Relaxed structures: Cd2Hg2Te3S

A uniaxial stress strained Cd2Hg2Te3S along [001]. Positive strain is tensile. Indices refer to the conventional cell of the ordered crystal (C2). The atoms and the rest of the lattice relaxed, so that the only stress is the imposed one.

Cd2Hg2Te3S (P1), relaxed in mBEEF (VASP):
8
Lattice="-3.1755 -3.1968 -6.3927 -3.1773 3.1943 -6.3928 6.3955 0.0018 0.0007" pbc="T T T"
Hg -3.205 -0.083 -9.615
Te -1.557 -1.633 -7.986
Te 1.61 1.564 -7.995
Hg -3.138 3.113 -6.366
Cd -0.122 0.114 -6.278
Te 1.615 -1.615 -4.794
S -1.583 1.615 -4.794
Cd 3.351 0.115 -3.311

Cd2Hg2Te3S (P1), -1% uniaxial strain along [001], relaxed in HSE06 (VASP):
{"group": "C2", "cell": {"a": 14.299, "b": 6.422, "c": 6.343, "beta": 116.2}, "sites": [["Cd", "4c", 0.1156, 0.3935, 0.3448], ["Hg", "4c", 0.1212, 0.8585, 0.8839], ["S", "2a", 0, 0.6271, 0], ["Te", "2b", 0, 0.124, 0.5], ["Te", "4c", 0.2497, 0.1224, 0.2541]]}

Cd2Hg2Te3S (P1), -1% uniaxial strain along [001], relaxed in PBEsol (VASP) (doubtful: it relaxed to a cell whose proportions differ from the given one's by over 8%):
8
Lattice="-3.1146 -3.189 -6.3559 -3.1164 3.1868 -6.3562 6.2796 0.0018 -0.0027" pbc="T T T"
Hg -3.184 -0.109 -9.587
Te 1.564 1.574 -7.953
Te -1.503 -1.614 -7.94
Hg -3.035 3.079 -6.305
Cd -0.111 0.121 -6.235
Te 1.589 -1.593 -4.769
S -1.552 1.605 -4.767
Cd 3.287 0.122 -3.302

Cd2Hg2Te3S (P1), -1% uniaxial strain along [001], relaxed in r2SCAN (VASP):
{"group": "C2", "cell": {"a": 14.308, "b": 6.428, "c": 6.341, "beta": 116.2}, "sites": [["Cd", "4c", 0.1152, 0.3937, 0.3439], ["Hg", "4c", 0.1215, 0.8581, 0.884], ["S", "2a", 0, 0.6264, 0], ["Te", "2b", 0, 0.1251, 0.5], ["Te", "4c", 0.2496, 0.1224, 0.2555]]}

Cd2Hg2Te3S (P1), -1% uniaxial strain along [001], relaxed in mBEEF (VASP):
8
Lattice="-3.1434 -3.209 -6.4159 -3.1452 3.2068 -6.4162 6.3332 0.0018 -0.0005" pbc="T T T"
Hg -3.169 -0.083 -9.651
Te -1.539 -1.64 -8.014
Te 1.595 1.569 -8.026
Hg -3.109 3.125 -6.389
Cd -0.122 0.115 -6.302
Te 1.6 -1.62 -4.812
S -1.567 1.623 -4.812
Cd 3.322 0.116 -3.324

Cd2Hg2Te3S (P1), -2% uniaxial strain along [001], relaxed in HSE06 (VASP):
{"group": "C2", "cell": {"a": 14.317, "b": 6.448, "c": 6.279, "beta": 115.87}, "sites": [["Cd", "4c", 0.1155, 0.3935, 0.3446], ["Hg", "4c", 0.1213, 0.8584, 0.8839], ["S", "2a", 0, 0.6273, 0], ["Te", "2b", 0, 0.1239, 0.5], ["Te", "4c", 0.2496, 0.1224, 0.2543]]}

Cd2Hg2Te3S (P1), -2% uniaxial strain along [001], relaxed in PBEsol (VASP) (doubtful: it relaxed to a cell whose proportions differ from the given one's by over 8%):
8
Lattice="-3.084 -3.2012 -6.3853 -3.0857 3.199 -6.3856 6.2162 0.0017 -0.0018" pbc="T T T"
Hg -3.154 -0.11 -9.631
Te -1.488 -1.619 -7.976
Te 1.546 1.581 -7.99
Cd -0.111 0.122 -6.264
Hg -3.005 3.091 -6.334
Te 1.572 -1.599 -4.79
S -1.537 1.611 -4.789
Cd 3.254 0.122 -3.316

Cd2Hg2Te3S (P1), -2% uniaxial strain along [001], relaxed in r2SCAN (VASP):
{"group": "C2", "cell": {"a": 14.328, "b": 6.455, "c": 6.277, "beta": 115.87}, "sites": [["Cd", "4c", 0.1152, 0.3937, 0.3438], ["Hg", "4c", 0.1215, 0.8581, 0.8841], ["S", "2a", 0, 0.6265, 0], ["Te", "2b", 0, 0.125, 0.5], ["Te", "4c", 0.2496, 0.1224, 0.2557]]}

Cd2Hg2Te3S (P1), -2% uniaxial strain along [001], relaxed in mBEEF (VASP):
{"group": "C2", "cell": {"a": 14.305, "b": 6.442, "c": 6.269, "beta": 115.78}, "sites": [["Cd", "4c", 0.1159, 0.393, 0.3425], ["Hg", "4c", 0.123, 0.8622, 0.8781], ["S", "2a", 0, 0.6284, 0], ["Te", "2b", 0, 0.1226, 0.5], ["Te", "4c", 0.2495, 0.1193, 0.2525]]}

Cd2Hg2Te3S (P1), -3% uniaxial strain along [001], relaxed in HSE06 (VASP):
{"group": "C2", "cell": {"a": 14.337, "b": 6.473, "c": 6.215, "beta": 115.55}, "sites": [["Cd", "4c", 0.1155, 0.6436, 0.8444], ["Hg", "4c", 0.1214, 0.1084, 0.384], ["S", "2b", 0, 0.8775, 0.5], ["Te", "2a", 0, 0.3738, 0], ["Te", "4c", 0.2495, 0.3724, 0.7544]]}

Cd2Hg2Te3S (P1), -3% uniaxial strain along [001], relaxed in PBEsol (VASP) (doubtful: it relaxed to a cell whose proportions differ from the given one's by over 8%):
{"group": "C2", "cell": {"a": 14.209, "b": 6.426, "c": 6.153, "beta": 115.46}, "sites": [["Cd", "4c", 0.1154, 0.3941, 0.3441], ["Hg", "4c", 0.121, 0.8578, 0.884], ["S", "2a", 0, 0.6269, 0], ["Te", "2b", 0, 0.1249, 0.5], ["Te", "4c", 0.2492, 0.1223, 0.2553]]}

Cd2Hg2Te3S (P1), -3% uniaxial strain along [001], relaxed in r2SCAN (VASP):
{"group": "C2", "cell": {"a": 14.349, "b": 6.482, "c": 6.213, "beta": 115.54}, "sites": [["Cd", "4c", 0.1152, 0.3937, 0.3437], ["Hg", "4c", 0.1216, 0.8581, 0.8842], ["S", "2a", 0, 0.6265, 0], ["Te", "2b", 0, 0.1249, 0.5], ["Te", "4c", 0.2495, 0.1225, 0.2558]]}

Cd2Hg2Te3S (P1), -3% uniaxial strain along [001], relaxed in mBEEF (VASP):
8
Lattice="-3.0794 -3.2355 -6.4642 -3.0809 3.2332 -6.4646 6.2053 0.0019 -0.0012" pbc="T T T"
Hg -3.105 -0.086 -9.722
Te -1.503 -1.649 -8.073
Te 1.559 1.585 -8.089
Hg -3.045 3.149 -6.442
Cd -0.117 0.116 -6.345
Te 1.569 -1.637 -4.848
S -1.535 1.638 -4.849
Cd 3.254 0.118 -3.352

Cd2Hg2Te3S (P1), -3% uniaxial strain along [001], other dimensions held, relaxed in HSE06 (VASP):
8
Lattice="-3.0881 -3.2019 -6.393 -3.0896 3.1995 -6.3932 6.215 0.0019 0.0027" pbc="T T T"
Hg -3.157 -0.109 -9.639
Te -1.499 -1.619 -7.985
Te 1.546 1.582 -7.994
Cd -0.115 0.119 -6.271
Hg -3.011 3.092 -6.344
Te 1.568 -1.604 -4.793
S -1.541 1.617 -4.794
Cd 3.25 0.119 -3.315

Cd2Hg2Te3S (P1), -3% uniaxial strain along [001], other dimensions held, relaxed in PBEsol (VASP) (doubtful: it relaxed to a cell whose proportions differ from the given one's by over 8%):
8
Lattice="-3.0514 -3.1774 -6.3283 -3.0506 3.1731 -6.3287 6.1527 0.0041 -0.0041" pbc="T T T"
Hg -3.115 -0.112 -9.545
Te -1.466 -1.611 -7.903
Te 1.53 1.566 -7.923
Hg -2.974 3.064 -6.278
Cd -0.11 0.122 -6.207
Te 1.557 -1.585 -4.748
S -1.519 1.603 -4.747
Cd 3.225 0.124 -3.292

Cd2Hg2Te3S (P1), -3% uniaxial strain along [001], other dimensions held, relaxed in r2SCAN (VASP):
8
Lattice="-3.0896 -3.2015 -6.3952 -3.091 3.199 -6.3955 6.2125 0.002 0.0053" pbc="T T T"
Hg -3.158 -0.112 -9.636
Te -1.492 -1.62 -7.985
Te 1.532 1.581 -7.996
Hg -3.015 3.089 -6.351
Cd -0.12 0.12 -6.266
Te 1.565 -1.598 -4.793
S -1.542 1.616 -4.796
Cd 3.251 0.121 -3.321

Cd2Hg2Te3S (P1), -3% uniaxial strain along [001], other dimensions held, relaxed in mBEEF (VASP):
8
Lattice="-3.0848 -3.1982 -6.3938 -3.0865 3.196 -6.3941 6.2053 0.0017 0.0043" pbc="T T T"
Hg -3.122 -0.09 -9.6
Te -1.497 -1.626 -7.981
Te 1.539 1.571 -7.998
Hg -3.041 3.107 -6.386
Cd -0.113 0.114 -6.25
Te 1.565 -1.628 -4.793
S -1.54 1.631 -4.795
Cd 3.24 0.115 -3.333
